Relaxed structures: IrAlO4

In IrAlO4, every Al atom was replaced by Ga or In. Each began in the structure of IrAlO4, and the atoms and the lattice relaxed within its symmetry.

IrAlO4 (I41md), relaxed in rev-vdW-DF2 (VASP):
{"group": "I4_1md", "cell": {"a": 6.292, "c": 6.014}, "sites": [["Al", "4a", 0, 0, 0.7497], ["Ir", "4a", 0, 0, 0.2353], ["O", "8b", 0, 0.1938, 0.4958], ["O", "8b", 0, 0.1994, 0.9803]]}

IrAlO4 (I41md), relaxed in r2SCAN+D3(BJ)-ATM+SOC (our DFT code):
{"group": "I4_1md", "cell": {"a": 6.253, "c": 5.955}, "sites": [["Al", "4a", 0, 0, 0.7493], ["Ir", "4a", 0, 0, 0.235], ["O", "8b", 0, 0.1944, 0.4953], ["O", "8b", 0, 0.1991, 0.9812]]}

IrAlO4 (I41md), relaxed in rMS-RPBEl (VASP):
{"group": "I4_1md", "cell": {"a": 6.313, "c": 6.01}, "sites": [["Al", "4a", 0, 0, 0.7504], ["Ir", "4a", 0, 0, 0.235], ["O", "8b", 0, 0.1946, 0.4947], ["O", "8b", 0, 0.1988, 0.9812]]}

IrGaO4 (I41md), relaxed in rev-vdW-DF2 (VASP):
{"group": "I4_1md", "cell": {"a": 6.377, "c": 6.208}, "sites": [["Ga", "4a", 0, 0, 0.7487], ["Ir", "4a", 0, 0, 0.2351], ["O", "8b", 0, 0.1954, 0.99], ["O", "8b", 0, 0.1955, 0.4868]]}

IrGaO4 (I41md), relaxed in r2SCAN+D3(BJ)-ATM+SOC (our DFT code):
{"group": "I4_1md", "cell": {"a": 6.333, "c": 6.132}, "sites": [["Ga", "4a", 0, 0, 0.7483], ["Ir", "4a", 0, 0, 0.2347], ["O", "8b", 0, 0.1957, 0.9901], ["O", "8b", 0, 0.1961, 0.487]]}

IrGaO4 (I41md), relaxed in rMS-RPBEl (VASP):
{"group": "I4_1md", "cell": {"a": 6.395, "c": 6.201}, "sites": [["Ga", "4a", 0, 0, 0.7486], ["Ir", "4a", 0, 0, 0.2348], ["O", "8b", 0, 0.1949, 0.9908], ["O", "8b", 0, 0.1963, 0.4861]]}

IrGaO4 (I41md), relaxed in LDA (SIESTA):
{"group": "I4_1md", "cell": {"a": 6.279, "c": 6.14}, "sites": [["Ga", "4a", 0, 0, 0.7482], ["Ir", "4a", 0, 0, 0.2354], ["O", "8b", 0, 0.1947, 0.9916], ["O", "8b", 0, 0.1953, 0.4853]]}

IrInO4 (I41md), relaxed in PBEsol (our DFT code):
{"group": "I4_1md", "cell": {"a": 6.552, "c": 6.525}, "sites": [["In", "4a", 0, 0, 0.7425], ["Ir", "4a", 0, 0, 0.2339], ["O", "8b", 0, 0.1873, 0.0089], ["O", "8b", 0, 0.2003, 0.4715]]}

IrInO4 (I41md), relaxed in rev-vdW-DF2 (VASP):
{"group": "I4_1md", "cell": {"a": 6.603, "c": 6.588}, "sites": [["In", "4a", 0, 0, 0.7428], ["Ir", "4a", 0, 0, 0.234], ["O", "8b", 0, 0.1878, 0.0078], ["O", "8b", 0, 0.1998, 0.4725]]}

IrInO4 (I41md), relaxed in r2SCAN+D3(BJ)-ATM+SOC (our DFT code):
{"group": "I4_1md", "cell": {"a": 6.568, "c": 6.508}, "sites": [["In", "4a", 0, 0, 0.7422], ["Ir", "4a", 0, 0, 0.2332], ["O", "8b", 0, 0.1881, 0.0084], ["O", "8b", 0, 0.2005, 0.4725]]}

IrInO4 (I41md), relaxed in rMS-RPBEl (VASP):
{"group": "I4_1md", "cell": {"a": 6.64, "c": 6.572}, "sites": [["In", "4a", 0, 0, 0.7428], ["Ir", "4a", 0, 0, 0.2333], ["O", "8b", 0, 0.1874, 0.0085], ["O", "8b", 0, 0.201, 0.4721]]}

IrInO4 (I41md), relaxed in HSE06 (our DFT code):
{"group": "I4_1md", "cell": {"a": 6.552, "c": 6.501}, "sites": [["In", "4a", 0, 0, 0.7421], ["Ir", "4a", 0, 0, 0.2315], ["O", "8b", 0, 0.1875, 0.0085], ["O", "8b", 0, 0.2042, 0.4734]]}

IrInO4 (I41md), held on the lattice of IrAlO4, relaxed in r2SCAN (our DFT code):
{"group": "I4_1md", "cell": {"a": 6.255, "c": 5.966}, "sites": [["In", "4a", 0, 0, 0.7391], ["Ir", "4a", 0, 0, 0.2379], ["O", "8b", 0, 0.1937, 0.0044], ["O", "8b", 0, 0.2044, 0.4757]]}

IrInO4 (I41md), held on the lattice of IrAlO4, relaxed in PBEsol (our DFT code):
{"group": "I4_1md", "cell": {"a": 6.252, "c": 5.969}, "sites": [["In", "4a", 0, 0, 0.7389], ["Ir", "4a", 0, 0, 0.2382], ["O", "8b", 0, 0.1934, 0.0047], ["O", "8b", 0, 0.2041, 0.4754]]}

IrInO4 (I41md), held on the lattice of IrAlO4, relaxed in rev-vdW-DF2 (VASP):
{"group": "I4_1md", "cell": {"a": 6.293, "c": 6.015}, "sites": [["In", "4a", 0, 0, 0.7394], ["Ir", "4a", 0, 0, 0.238], ["O", "8b", 0, 0.1939, 0.0036], ["O", "8b", 0, 0.2035, 0.4764]]}

IrInO4 (I41md), held on the lattice of IrAlO4, relaxed in r2SCAN+D3(BJ)-ATM+SOC (our DFT code):
{"group": "I4_1md", "cell": {"a": 6.253, "c": 5.955}, "sites": [["In", "4a", 0, 0, 0.739], ["Ir", "4a", 0, 0, 0.2377], ["O", "8b", 0, 0.1939, 0.0045], ["O", "8b", 0, 0.2042, 0.4758]]}

IrInO4 (I41md), held on the lattice of IrAlO4, relaxed in rMS-RPBEl (VASP):
{"group": "I4_1md", "cell": {"a": 6.313, "c": 6.01}, "sites": [["In", "4a", 0, 0, 0.7393], ["Ir", "4a", 0, 0, 0.2378], ["O", "8b", 0, 0.1936, 0.0045], ["O", "8b", 0, 0.2043, 0.4756]]}

IrInO4 (I41md), held on the lattice of IrAlO4, relaxed in HSE06 (our DFT code):
{"group": "I4_1md", "cell": {"a": 6.232, "c": 5.95}, "sites": [["In", "4a", 0, 0, 0.7388], ["Ir", "4a", 0, 0, 0.2371], ["O", "8b", 0, 0.1931, 0.0049], ["O", "8b", 0, 0.2054, 0.4758]]}
